Relaxed structures: CeMnFeGe2

In CeMnFeGe2, every Fe atom was replaced by Co, Ni or Cu. Each began in the structure of CeMnFeGe2, and the atoms and the lattice relaxed within its symmetry.

CeMnFeGe2 (I-4m2), spin-polarized, relaxed in r2SCAN (VASP) (doubtful):
{"group": "I-4m2", "cell": {"a": 4.039, "c": 10.968}, "sites": [["Ce", "2a", 0, 0, 0], ["Fe", "2d", 0, 0.5, 0.75], ["Ge", "4e", 0, 0, 0.3848], ["Mn", "2c", 0, 0.5, 0.25]]}

CeMnNiGe2 (I-4m2), spin-polarized, relaxed in r2SCAN (VASP) (doubtful):
{"group": "I-4m2", "cell": {"a": 4.142, "c": 10.29}, "sites": [["Ce", "2a", 0, 0, 0], ["Ge", "4e", 0, 0, 0.377], ["Mn", "2c", 0, 0.5, 0.25], ["Ni", "2d", 0, 0.5, 0.75]]}

CeMnNiGe2 (I-4m2), spin-polarized, relaxed in MS-PBEl (VASP) (doubtful):
{"group": "I-4m2", "cell": {"a": 4.115, "c": 10.215}, "sites": [["Ce", "2a", 0, 0, 0], ["Ge", "4e", 0, 0, 0.3766], ["Mn", "2c", 0, 0.5, 0.25], ["Ni", "2d", 0, 0.5, 0.75]]}

CeMnCuGe2 (I-4m2), spin-polarized, relaxed in TM (VASP):
{"group": "I-4m2", "cell": {"a": 4.069, "c": 10.421}, "sites": [["Ce", "2a", 0, 0, 0], ["Cu", "2d", 0, 0.5, 0.75], ["Ge", "4e", 0, 0, 0.3803], ["Mn", "2c", 0, 0.5, 0.25]]}

CeMnCuGe2 (I-4m2), spin-polarized, relaxed in MS-PBEl (VASP):
{"group": "I-4m2", "cell": {"a": 4.145, "c": 10.378}, "sites": [["Ce", "2a", 0, 0, 0], ["Cu", "2d", 0, 0.5, 0.75], ["Ge", "4e", 0, 0, 0.3779], ["Mn", "2c", 0, 0.5, 0.25]]}
